Tetragonal Sc2RuRhCo4C2 from first principles

This crystal was derived from ScRuCo2C (P4/mmm) by replacing 50% of the Ru by Fe in an ordered pattern, then replacing Fe by Rh.

How was it computed?
We optimised the atoms and lattice with plane-wave r2SCAN in VASP, keeping the symmetry. We then ran SOGGA (VASP) on the result. For comparison we relaxed it with PBEsol (VASP) and the machine-learned potential PET-OMat-S.

Computing times, on virtual CPUs of a shared Intel Xeon server
Method | k-points | One run
r2SCAN (VASP) | 7×7×7 | not given
PBEsol (VASP) | 7×7×7 | not given
SOGGA (VASP) | 7×7×7 | not given
PET-OMat-S | n/a | under 1 s on 1 CPU
PBEsol+DMFT (w2dynamics) | 8×8×8 | 14 min on 8 CPUs
One run is the wall time to compute the 10-atom cell from scratch, at fixed geometry with those k-points, plus any analysis of its bands, orbitals and charges, which differs between methods. DMFT's k-points and times are for primitive cells, which can have fewer atoms, and one run covers its bands and all the iterations of its loop.

r2SCAN tends to overstate a metal's moments. The formation energy's elemental references include diamond-cubic C. SOGGA is a GGA for solids, which keeps the gradient expansion to second order. The density of states is a broadened average over interpolated bands, and can be 20% or more from the value at the Fermi level itself. The spins were started parallel, and another order may lie lower.

Where are the atoms?
The crystal is tetragonal (I4/mmm). Its primitive cell in fractional coordinates:
a, b, c = 5.458, 5.458, 5.591 Å; α, β, γ = 119.22°, 119.22°, 90°
C 0.2516 0.7516 0.5031
C 0.7484 0.2484 0.4969
Sc 0 0 0
Sc 0.5 0.5 0
Co 0.5 0 0.5
Co 0 0.5 0.5
Co 0 0 0.5
Co 0.5 0.5 0.5
Rh 0 0.5 0
Ru 0.5 0 0

What is known of its stability?
At 0 K, PET-OMat-S finds no imaginary vibration in a supercell of 80 atoms.

What does the calculation predict?
Property | r2SCAN | PBEsol | PET-OMat-S | SOGGA
Formation energy (eV/atom) | −0.295 | −0.375 | −0.346 | n/a
Spin moment per atom (μB) | 0.43 | 0.08 | n/a | 0.09
Volume per atom (Å³) | 12.05 | 11.52 | 11.95 | n/a
Bulk modulus (GPa) | n/a | n/a | 205 | n/a
Density of states at E_F (states/eV per atom) | 0.47 | 0.60 | n/a | 0.57

It has no band gap in r2SCAN, and the states at the Fermi level are mainly Co d. Dynamical mean-field theory (PBEsol+DMFT in w2dynamics; U = 7.3 eV and J = 0.88 eV on Co d; U = 4.5 eV and J = 0.67 eV on Rh d; U = 4.7 eV and J = 0.62 eV on Ru d) describes the paramagnet at 600 K. Such results depend on U and J. The paramagnet is a Fermi liquid. It has a mass enhancement of 1.7 and no large unscreened d moment.